Orthorhombic Mo3Ir4Co from first principles

This crystal was derived from Mo3Ru4Co (Cmm2; itself made from Ru by substitution) by replacing Ru by Ir.

How was it computed?
Structure relaxed by r2SCAN in a DFT program. Relaxed separately: PBEsol and the machine-learned potential MACE-MPA-0.

Computing times, on virtual CPUs of a shared AMD EPYC server
Method | k-points | One run
r2SCAN | 8×8×7 | 2.8 min on 1 CPU
PBEsol | 8×8×7 | 84 s on 1 CPU
r2SCAN+rVV10 | 8×8×7 | 92 s on 1 CPU
MACE-MPA-0 | n/a | under 1 s on 1 CPU
One run is the wall time to compute the 8-atom cell from scratch, at fixed geometry with those k-points, plus any analysis of its bands, orbitals and charges, which differs between methods.

The properties listed below are for a state with no moment on Co. The density of states is a broadened average over interpolated bands, and can be 20% or more from the value at the Fermi level itself.

What does the calculation predict?
Formation energy (eV/atom): r2SCAN gives −0.057, PBEsol gives −0.100, MACE-MPA-0 gives −0.093
Volume per atom (Å³): r2SCAN gives 14.28, PBEsol gives 14.07, MACE-MPA-0 gives 14.49
Bulk modulus (GPa): r2SCAN gives 311, PBEsol gives 322, MACE-MPA-0 gives 275
Density of states at E_F (states/eV per atom): r2SCAN gives 0.98, PBEsol gives 1.03
Shear modulus (GPa): r2SCAN gives 137, PBEsol gives 147, MACE-MPA-0 gives 135
Debye temperature from elasticity (K): r2SCAN gives 398, PBEsol gives 412, MACE-MPA-0 gives 395

It has no band gap in r2SCAN, and the states at the Fermi level are mainly Mo d and Ir d.

What is known of its stability?
At 0 K, PBEsol finds no imaginary vibration at the zone centre.

Where are the atoms?
data_Mo3Ir4Co
_symmetry_space_group_name_H-M 'Cmm2'
_symmetry_Int_Tables_number 35
_cell_length_a 5.437
_cell_length_b 7.633
_cell_length_c 5.505
_cell_angle_alpha 90
_cell_angle_beta 90
_cell_angle_gamma 90
loop_
_atom_site_label
_atom_site_fract_x
_atom_site_fract_y
_atom_site_fract_z
Co1 0 0 0.2596
Mo1 0.25 0.25 0.9959
Mo2 0 0.5 0.2714
Ir1 0.25 0.25 0.4809
Ir2 0 0.5 0.7673
Ir3 0 0 0.7482